Relaxed structures: Ag11CuSn4

The amount of Ge in Ag11CuSn4 was varied, by putting it in place of one Sn atom (site 1 of 4) in cells of 32 and 16 atoms. In each cell the atoms and the lattice relaxed.

Ag11CuSn4 (Pmm2), relaxed in r2SCAN+D3(BJ) (GPAW):
{"group": "Pmm2", "cell": {"a": 4.71, "b": 5.958, "c": 10.298}, "sites": [["Ag", "1b", 0, 0.5, 0.1603], ["Ag", "1b", 0, 0.5, 0.6637], ["Ag", "1c", 0.5, 0, 0.3373], ["Ag", "2g", 0, 0.2439, 0.9155], ["Ag", "2g", 0, 0.2505, 0.4198], ["Ag", "2h", 0.5, 0.2448, 0.0763], ["Ag", "2h", 0.5, 0.2462, 0.5861], ["Cu", "1c", 0.5, 0, 0.8335], ["Sn", "1a", 0, 0, 0.1669], ["Sn", "1a", 0, 0, 0.673], ["Sn", "1d", 0.5, 0.5, 0.3344], ["Sn", "1d", 0.5, 0.5, 0.8354]]}

Ge substituting for Sn (site 1 of 4) in Ag11CuSn4 (Pmm2), 12.5% Ge, relaxed in PBE (VASP):
{"group": "Fmm2", "cell": {"a": 9.634, "b": 11.975, "c": 20.923}, "sites": [["Ag", "8c", 0, 0.1209, 0.0406], ["Ag", "8c", 0, 0.1226, 0.5411], ["Ag", "8c", 0, 0.1241, 0.7916], ["Ag", "8c", 0, 0.1245, 0.29], ["Ag", "8c", 0, 0.2471, 0.9196], ["Ag", "8c", 0, 0.25, 0.6686], ["Ag", "8d", 0.2467, 0, 0.8333], ["Ag", "16e", 0.2473, 0.1215, 0.9612], ["Ag", "16e", 0.2496, 0.1231, 0.7077], ["Cu", "8d", 0.2499, 0, 0.082], ["Ge", "4a", 0, 0, 0.9167], ["Sn", "4a", 0, 0, 0.1626], ["Sn", "4a", 0, 0, 0.4156], ["Sn", "4a", 0, 0, 0.663], ["Sn", "8b", 0.25, 0.25, 0.0824], ["Sn", "8b", 0.25, 0.25, 0.334]]}

Ge substituting for Sn (site 1 of 4) in Ag11CuSn4 (Pmm2), 25% Ge, relaxed in PBE (VASP):
16
Lattice="4.7839 0 0 0 6.0231 0 0 0 10.3673" pbc="T T T"
Ag 2.392 1.444 0.826
Ag 2.392 4.579 0.826
Ge 0 0 1.72
Ag 0 3.012 1.668
Ag 2.392 0 3.433
Sn 2.392 3.012 3.437
Ag 0 1.489 4.307
Ag 0 4.534 4.307
Ag 2.392 1.48 6.058
Ag 2.392 4.544 6.058
Ag 0 3.012 6.867
Sn 0 0 6.993
Cu 2.392 0 8.681
Sn 2.392 3.012 8.674
Ag 0 1.458 9.542
Ag 0 4.565 9.542

Ge substituting for Sn (site 1 of 4) in Ag11CuSn4 (Pmm2), 25% Ge, relaxed in r2SCAN+D3(BJ) (GPAW):
16
Lattice="4.6928 0 0 0 5.9246 0 0 0 10.189" pbc="T T T"
Ag 2.346 1.421 0.814
Ag 2.346 4.504 0.814
Ag 0 2.962 1.644
Ge 0 0 1.677
Ag 2.346 0 3.367
Sn 2.346 2.962 3.396
Ag 0 1.466 4.233
Ag 0 4.458 4.233
Ag 2.346 1.457 5.958
Ag 2.346 4.467 5.958
Ag 0 2.962 6.762
Sn 0 0 6.861
Cu 2.346 0 8.507
Sn 2.346 2.962 8.544
Ag 0 1.432 9.372
Ag 0 4.493 9.372
